Relaxed structures: Cd2Zn3SSe4

In Cd2Zn3SSe4, one Zn atom in 9 (next to 1 S and 3 Se) was replaced by Li or Mg. All runs used one cell of 30 atoms, in which the atoms and the lattice relaxed.

Cd2Zn3SSe4 (C2), relaxed in r2SCAN:
{"group": "C2", "cell": {"a": 12.92, "b": 5.811, "c": 9.1, "beta": 134.65}, "sites": [["Cd", "4c", 0.1963, 0.9899, 0.6044], ["S", "2b", 0, 0.7149, 0.5], ["Se", "4c", 0.0841, 0.251, 0.2838], ["Se", "4c", 0.1943, 0.7671, 0.0837], ["Zn", "2a", 0, 0.0022, 0], ["Zn", "4c", 0.1017, 0.5085, 0.7976]]}

Cd2Zn3SSe4 (C2), relaxed in r2SCAN50:
{"group": "C2", "cell": {"a": 12.89, "b": 5.789, "c": 9.081, "beta": 134.72}, "sites": [["Cd", "4c", 0.1966, 0.9902, 0.6041], ["S", "2b", 0, 0.7184, 0.5], ["Se", "4c", 0.0855, 0.2508, 0.2853], ["Se", "4c", 0.195, 0.7657, 0.0852], ["Zn", "2a", 0, 0.0018, 0], ["Zn", "4c", 0.1013, 0.5082, 0.7973]]}

Li substituting for Zn (next to 1 S and 3 Se) in Cd2Zn3SSe4 (C2), 1 in 9, relaxed in r2SCAN:
30
Lattice="6.4759 0.0139 6.4214 6.5508 -0.0018 -6.4961 -0.0292 8.6729 6.4693" pbc="T T T"
Zn 5.237 0.095 -2.624
Se 7.118 1.55 -1.985
Se 11.18 1.466 -0.81
Se 4.66 4.331 -0.766
Zn 6.495 2.905 -0.011
Se 1.812 1.443 0.737
Se 8.365 4.332 0.703
Cd 10.462 2.835 1.337
Cd 3.91 5.743 1.333
Se 5.926 1.567 1.932
Se 5.957 7.316 1.977
Li 7.861 0.09 2.58
Zn 1.309 2.951 2.62
Zn 7.827 5.823 2.579
S 9.829 1.273 3.192
S 3.217 4.166 3.226
S 9.76 7.02 3.15
Zn 5.138 2.943 3.768
Zn 11.696 5.848 3.793
Se 7.024 4.408 4.435
Cd 9.071 2.814 5.026
Cd 2.511 5.772 5.088
Cd 9.1 8.579 5.059
Se 4.642 7.225 5.693
Zn 6.518 5.803 6.4
Zn 12.974 8.662 6.398
Se 8.319 7.22 7.137
Cd 3.91 8.652 7.799
Se 5.932 4.457 8.394
Se 6.956 7.332 10.937

Li substituting for Zn (next to 1 S and 3 Se) in Cd2Zn3SSe4 (C2), 1 in 9, relaxed in PBEsol:
30
Lattice="6.4348 0.0144 6.3837 6.498 -0.0011 -6.4466 -0.0225 8.605 6.4256" pbc="T T T"
Zn 5.2 0.096 -2.599
Se 7.072 1.534 -1.964
Se 11.098 1.455 -0.793
Se 4.623 4.3 -0.754
Zn 6.447 2.879 -0.004
Zn 6.451 8.575 -0.018
Se 1.801 1.43 0.73
Se 8.309 4.297 0.702
Cd 10.388 2.815 1.335
Cd 3.877 5.701 1.326
Se 5.886 1.543 1.927
Se 5.911 7.254 1.97
Li 7.814 0.101 2.574
Zn 1.305 2.929 2.602
Zn 7.776 5.78 2.569
S 9.693 6.973 3.138
S 9.763 1.27 3.179
S 3.196 4.141 3.206
Zn 5.101 2.922 3.746
Zn 11.612 5.806 3.777
Se 6.982 4.367 4.41
Cd 9.016 2.793 5.001
Cd 9.044 8.51 5.036
Cd 2.497 5.726 5.055
Se 4.61 7.166 5.659
Zn 6.478 5.754 6.36
Se 8.261 7.173 7.104
Cd 3.885 8.584 7.748
Se 5.894 4.42 8.342
Se 6.921 7.279 10.858

Mg substituting for Zn (next to 1 S and 3 Se) in Cd2Zn3SSe4 (C2), 1 in 9, relaxed in r2SCAN:
30
Lattice="6.4681 0.0041 6.4465 6.5333 0.0006 -6.5115 -0.0294 8.7432 6.4813" pbc="T T T"
Zn 5.235 0.062 -2.631
Se 7.086 1.562 -2.002
Se 11.159 1.472 -0.803
Se 4.658 4.378 -0.774
Zn 12.979 0.014 -0.038
Zn 6.496 2.942 -0.045
Se 1.818 1.466 0.74
Se 8.345 4.365 0.72
Cd 10.45 2.878 1.319
Cd 3.944 5.758 1.355
Se 5.872 1.602 1.919
Se 5.947 7.384 1.973
Mg 7.811 0.059 2.583
Zn 1.304 2.97 2.626
Zn 7.804 5.874 2.592
S 9.811 1.303 3.217
S 3.219 4.187 3.233
S 9.738 7.077 3.169
Zn 5.137 2.977 3.82
Zn 11.654 5.873 3.794
Se 7.014 4.455 4.453
Cd 9.077 8.68 5.037
Cd 9.049 2.87 5.082
Cd 2.544 5.767 5.121
Se 4.632 7.287 5.707
Zn 6.472 5.826 6.423
Se 8.337 7.243 7.117
Cd 3.864 8.685 7.809
Se 5.928 4.488 8.424
Se 6.961 7.351 11.011

Mg substituting for Zn (next to 1 S and 3 Se) in Cd2Zn3SSe4 (C2), 1 in 9, relaxed in PBEsol:
30
Lattice="6.4298 0.0042 6.4118 6.4848 0.0005 -6.4667 -0.0243 8.6806 6.4418" pbc="T T T"
Zn 6.461 0.007 -6.436
Zn 5.201 0.063 -2.607
Se 7.046 1.547 -1.984
Se 11.083 1.462 -0.788
Se 4.623 4.346 -0.764
Zn 6.454 2.92 -0.043
Se 1.808 1.454 0.736
Se 8.293 4.333 0.72
Cd 10.379 2.858 1.317
Cd 3.917 5.716 1.351
Se 5.821 1.593 1.908
Se 5.904 7.327 1.968
Mg 7.764 0.064 2.574
Zn 1.3 2.951 2.611
Zn 7.757 5.834 2.582
S 9.76 1.306 3.208
S 3.198 4.166 3.216
S 9.675 7.033 3.155
Zn 5.101 2.96 3.801
Zn 11.573 5.832 3.778
Se 6.975 4.417 4.429
Cd 9.026 8.618 5.013
Cd 8.994 2.848 5.06
Cd 2.532 5.726 5.092
Se 4.603 7.233 5.678
Zn 6.432 5.778 6.386
Se 8.29 7.186 7.071
Cd 3.841 8.621 7.763
Se 5.892 4.453 8.377
Se 6.921 7.29 10.956

Mg substituting for Zn (next to 1 S and 3 Se) in Cd2Zn3SSe4 (C2), 1 in 9, relaxed in HSE06:
30
Lattice="6.4985 0.0034 6.4864 6.5507 0.0006 -6.5386 -0.0234 8.7731 6.5144" pbc="T T T"
Zn 6.532 0.007 -6.514
Zn 5.243 0.061 -2.642
Se 7.115 1.559 -2.006
Se 11.193 1.474 -0.79
Se 4.667 4.392 -0.767
Zn 6.521 2.949 -0.037
Se 1.836 1.469 0.74
Se 8.384 4.38 0.724
Cd 10.483 2.885 1.331
Cd 3.952 5.781 1.36
Se 5.896 1.595 1.937
Se 5.962 7.401 1.985
Mg 7.847 0.06 2.607
Zn 1.315 2.98 2.639
Zn 7.84 5.894 2.612
S 9.842 1.32 3.24
S 9.776 7.121 3.198
S 3.236 4.217 3.251
Zn 5.16 2.986 3.846
Zn 11.698 5.893 3.826
Se 7.055 4.464 4.486
Cd 9.09 2.878 5.12
Cd 9.114 8.711 5.083
Cd 2.561 5.787 5.152
Se 4.647 7.311 5.747
Zn 6.502 5.845 6.465
Se 8.377 7.273 7.165
Cd 3.888 8.715 7.851
Se 5.948 4.493 8.473
Se 7.009 7.371 11.069

Mg substituting for Zn (next to 1 S and 3 Se) in Cd2Zn3SSe4 (C2), 1 in 9, relaxed in r2SCAN50:
30
Lattice="6.4475 0.0035 6.4345 6.5021 0.0005 -6.4891 -0.0246 8.7063 6.4638" pbc="T T T"
Zn 6.483 0.007 -6.465
Zn 5.205 0.058 -2.62
Se 7.062 1.547 -1.992
Se 11.105 1.462 -0.785
Se 4.63 4.358 -0.761
Zn 6.471 2.926 -0.039
Se 1.824 1.458 0.732
Se 8.322 4.346 0.716
Cd 10.404 2.864 1.318
Cd 3.924 5.737 1.348
Se 5.849 1.582 1.92
Se 5.915 7.345 1.968
Mg 7.785 0.058 2.583
Zn 1.302 2.955 2.616
Zn 7.777 5.848 2.588
S 9.765 1.311 3.213
S 3.211 4.186 3.225
S 9.701 7.068 3.171
Zn 5.122 2.961 3.818
Zn 11.61 5.847 3.795
Se 7 4.43 4.45
Cd 9.042 8.646 5.04
Cd 9.018 2.858 5.079
Cd 2.54 5.744 5.111
Se 4.608 7.255 5.703
Zn 6.451 5.801 6.413
Se 8.315 7.218 7.107
Cd 3.856 8.65 7.789
Se 5.9 4.459 8.405
Se 6.955 7.315 10.982
